Relaxed structures: VTa2NbO8

Biaxial strain was applied to VTa2NbO8 in the (010) plane. Positive strain is tensile. Indices refer to the conventional cell of the ordered crystal (Cmmm). The atoms and the rest of the lattice relaxed, so that the only stress is the imposed one.

VTa2NbO8 (Cmmm), -1% biaxial strain in the (010) plane, spin-polarized, relaxed in PBEsol (VASP):
{"group": "Cmmm", "cell": {"a": 6.664, "b": 6.832, "c": 5.896}, "sites": [["Nb", "2d", 0, 0, 0.5], ["O", "4i", 0, 0.2946, 0], ["O", "4j", 0, 0.2965, 0.5], ["O", "8o", 0.203, 0, 0.2527], ["Ta", "4l", 0, 0.5, 0.2431], ["V", "2a", 0, 0, 0]]}

VTa2NbO8 (Cmmm), -2% biaxial strain in the (010) plane, spin-polarized, relaxed in PBEsol (VASP):
{"group": "Cmmm", "cell": {"a": 6.597, "b": 6.864, "c": 5.836}, "sites": [["Nb", "2d", 0, 0, 0.5], ["O", "4i", 0, 0.2928, 0], ["O", "4j", 0, 0.2945, 0.5], ["O", "8o", 0.2026, 0, 0.2508], ["Ta", "4l", 0, 0.5, 0.243], ["V", "2a", 0, 0, 0]]}

VTa2NbO8 (Cmmm), -3% biaxial strain in the (010) plane, spin-polarized, relaxed in PBEsol (VASP):
{"group": "Cmmm", "cell": {"a": 6.53, "b": 6.895, "c": 5.777}, "sites": [["Nb", "2d", 0, 0, 0.5], ["O", "4i", 0, 0.2911, 0], ["O", "4j", 0, 0.2926, 0.5], ["O", "8o", 0.2022, 0, 0.2488], ["Ta", "4l", 0, 0.5, 0.243], ["V", "2a", 0, 0, 0]]}

VTa2NbO8 (Cmmm), -3% biaxial strain in the (010) plane, other dimensions held, spin-polarized, relaxed in PBEsol (VASP):
{"group": "Cmmm", "cell": {"a": 6.53, "b": 6.8, "c": 5.777}, "sites": [["Nb", "2d", 0, 0, 0.5], ["O", "4i", 0, 0.2899, 0], ["O", "4j", 0, 0.2932, 0.5], ["O", "8o", 0.2024, 0, 0.2487], ["Ta", "4l", 0, 0.5, 0.2425], ["V", "2a", 0, 0, 0]]}
